HfTiV6 (P4mm)

HfTiV6 was derived from TiV3 (P4/nmm) by making a 1 + 1 superlattice of Ti and Hf (100) planes.

How was it computed?
We optimised the atoms and lattice with plane-wave r2SCAN in our DFT code, keeping the symmetry. For comparison we relaxed it with the hybrid HSE06 (our DFT code), PBEsol (our DFT code) and the machine-learned potential PET-MAD-S 1.6.

Computing times, on virtual CPUs of a shared AMD EPYC server
Method | k-points | One run
r2SCAN (our DFT code) | 12×12×3 | 69 s on 1 CPU
r2SCAN (VASP) | 12×12×3 | not given
PBEsol (our DFT code) | 12×12×3 | 44 s on 1 CPU
r2SCAN+D3(BJ) (our DFT code) | 12×12×3 | 58 s on 1 CPU
MN15-L (VASP) | 12×12×3 | not given
HSE06 (our DFT code) | 11×11×3 | 2.4 min on 8 CPUs
HISS (our DFT code) | 11×11×3 | 2.3 min on 8 CPUs
PET-MAD-S 1.6 | n/a | under 1 s on 1 CPU
One run is the wall time to compute the 8-atom cell from scratch, at fixed geometry with those k-points, plus any analysis of its bands, orbitals and charges, which differs between methods.

HSE06 tends to make a metal's bands too wide and its moments too large, so a GGA is often nearer to measurement. The density of states is a broadened average over interpolated bands, and can be 20% or more from the value at the Fermi level itself.

Where are the atoms?
The crystal is tetragonal (P4mm). Its primitive cell in extended XYZ format, in Å:
8
Lattice="-3.0426 0 0 0 0 -3.0426 0 -12.8317 0" pbc="T T T"
Hf 0 -0.982 -1.521
Ti -1.521 -11.686 0
V 0 -4.232 -1.521
V -1.521 -8.65 0
V 0 -7.181 -1.521
V -1.521 -5.7 0
V 0 -10.02 -1.521
V -1.521 -2.877 0

What is known of its stability?
At 0 K, PBEsol finds no imaginary vibration at the zone centre. In r2SCAN it is unstable against its elements.

What does the calculation predict?
Property | Method and value
Formation energy (eV/atom) | r2SCAN gives 0.060, HSE06 gives 0.072, PBEsol gives 0.052, PET-MAD-S 1.6 gives 0.055
Volume per atom (Å³) | r2SCAN gives 14.85, HSE06 gives 14.76, PBEsol gives 14.44, PET-MAD-S 1.6 gives 15.02
Bulk modulus (GPa) | PET-MAD-S 1.6 gives 115
Density of states within 0.4 eV of E_F (states/eV per atom) | r2SCAN gives 1.53, HSE06 gives 1.12, PBEsol gives 1.58

It has no band gap in r2SCAN, and the states at the Fermi level are mainly V d. It has none in HSE06 or HISS either.